Monoclinic Rb4Ni2O5 from first principles

The starting structure is that of K4Fe2O5 (P21/c), with Fe replaced by Ni, and K replaced by Rb.

VASP relaxed the atoms and the lattice in PBE+U, with PBE PAW potentials (O, Ni_pv, Rb_sv), a 520 eV cutoff, Gaussian smearing of 0.05 eV, U = 6.2 eV on Ni d and 3×4×2 k-points along the computed cell's own vectors. r2SCAN was run once at that geometry, with no U, from the same starting spins. The spins are collinear and spin–orbit coupling is left out, so no moment has an orbital part. An atom's moment is the part within a sphere round it, so the atoms' moments needn't add up to the cell's. In a test, such moments on V to Ni lay typically 0.2 to 0.4 μB from measured ordered moments. In a test, a search of spin orders like the one below ended with antiparallel spins for three in four known antiferromagnets, and with parallel ones for seven in eight ferromagnets.

Computing times, on virtual CPUs of a shared Intel Xeon server
Method | k-points | Work | Runs | Total CPU time
PBE+U (VASP) | 3×4×2 | 1 cell of 22 atoms, relaxed | 24 | 15 h
r2SCAN (VASP) | 3×4×2 | 1 cell of 22 atoms, fixed geometry | 1 | 65 min
A total includes any relaxation, mostly from another method's geometry, and further runs for band edges, spin states, other properties or references, whose cells and meshes can differ.

The PBE+U formation energy is against the pure elements, each relaxed by the same method but with no U on Ni. It includes the fitted corrections of Wang et al. (2021) that the Materials Project uses: −0.687 eV for each O and −2.541 eV for each Ni. In a test on known compounds, such values lay typically 0.05 eV per atom from measured enthalpies, and over 0.18 in one case of ten. It doesn't show whether the crystal is stable against other compounds.

The crystal is monoclinic (P21/c). Its 22-atom cell in POSCAR format:
Rb4Ni2O5
1.0
7.164 0 0.4158
0 5.9788 0
-2.1154 0 9.9231
O Ni Rb
10 4 8
Direct
0.563 0.6536 0.2213
0.437 0.3464 0.7787
0.1677 0.8203 0.1146
0.563 0.8464 0.7213
0.8323 0.3203 0.3854
0.5 0 0
0.8323 0.1797 0.8854
0.437 0.1536 0.2787
0.5 0.5 0.5
0.1677 0.6797 0.6146
0.4105 0.5953 0.659
0.4105 0.9047 0.159
0.5895 0.0953 0.841
0.5895 0.4047 0.341
0.2828 0.3908 0.0293
0.1395 0.5746 0.3441
0.7172 0.6092 0.9707
0.1395 0.9254 0.8441
0.8605 0.4254 0.6559
0.7172 0.8908 0.4707
0.2828 0.1092 0.5293
0.8605 0.0746 0.1559

Spin moments in μB, in the same order of atoms:
PBE+U: 0.02 −0.02 0.28 0.02 −0.28 0.00 −0.28 −0.02 0.00 0.28 1.96 1.96 −1.96 −1.96 0.00 0.00 0.00 0.00 0.00 0.00 0.00 0.00
r2SCAN: 0.02 −0.02 0.31 0.02 −0.31 0.00 −0.31 −0.02 0.00 0.31 1.73 1.73 −1.73 −1.73 0.00 0.00 0.00 0.00 0.00 0.00 0.00 0.00

Property | Method and value
Net spin moment of the 22-atom cell | PBE+U gives 0.00 μB, r2SCAN gives 0.00 μB
Formation energy | PBE+U gives −1.252 eV/atom
Volume | PBE+U gives 19.56 Å³ per atom

In PBE+U the state given has antiparallel spins that cancel, and a gap at the computed k-points. Its spins started with sizes of 1 μB on Ni. The crystal was first relaxed from a start with parallel spins, and two other patterns of signs were then tried at that geometry. The lower lay 136 meV per atom of Ni below the first state, so it was relaxed in its turn and is the one given. The first had parallel spins, with a net moment of 12.00 μB for this cell. An order that wasn't tried may lie lower. The relaxation kept the symmetry of the atoms and their starting spins. Any distortions of under 0.02 Å were then averaged out.